Relaxed structures: MgCuAs

Films of MgCuAs with (001) faces were cut to different thicknesses. Each has the bulk's composition, and bare surfaces. The in-plane lattice was held at the bulk's, and all atoms relaxed.

MgCuAs (P4/nmm), relaxed in PBE (Quantum ESPRESSO):
{"group": "P4/nmm", "origin": 2, "cell": {"a": 4.01, "c": 6.312}, "sites": [["As", "2c", 0.25, 0.25, 0.745], ["Cu", "2a", 0.25, 0.75, 0], ["Mg", "2c", 0.25, 0.25, 0.3191]]}

The (001) surface of MgCuAs (P4/nmm), 6.3 Å film, relaxed in PBE (Quantum ESPRESSO):
6
Lattice="4.0089 0 0 0 4.0089 0 0 0 17.041" pbc="T T F"
Mg 2.004 0 6.646
As 0 2.004 6.781
Cu 0 0 8.521
Cu 2.004 2.004 8.521
As 2.004 0 10.26
Mg 0 2.004 10.395

The (001) surface of MgCuAs (P4/nmm), 12.6 Å film, relaxed in PBE (Quantum ESPRESSO):
12
Lattice="4.0089 0 0 0 4.0089 0 0 0 23.3579" pbc="T T F"
Mg 2.004 0 6.638
As 0 2.004 6.79
Cu 0 0 8.555
Cu 2.004 2.004 8.555
As 2.004 0 10.142
Mg 0 2.004 10.527
Mg 2.004 0 12.831
As 0 2.004 13.216
Cu 0 0 14.803
Cu 2.004 2.004 14.803
As 2.004 0 16.568
Mg 0 2.004 16.72

The (001) surface of MgCuAs (P4/nmm), 19.0 Å film, relaxed in PBE (Quantum ESPRESSO):
18
Lattice="4.0089 0 0 0 4.0089 0 0 0 29.6749" pbc="T T F"
Mg 2.004 0 6.631
As 0 2.004 6.79
Cu 0 0 8.552
Cu 2.004 2.004 8.552
As 2.004 0 10.141
Mg 0 2.004 10.529
Mg 2.004 0 12.824
As 0 2.004 13.226
Cu 0 0 14.837
Cu 2.004 2.004 14.837
As 2.004 0 16.449
Mg 0 2.004 16.851
Mg 2.004 0 19.146
As 0 2.004 19.534
Cu 0 0 21.123
Cu 2.004 2.004 21.123
As 2.004 0 22.885
Mg 0 2.004 23.044
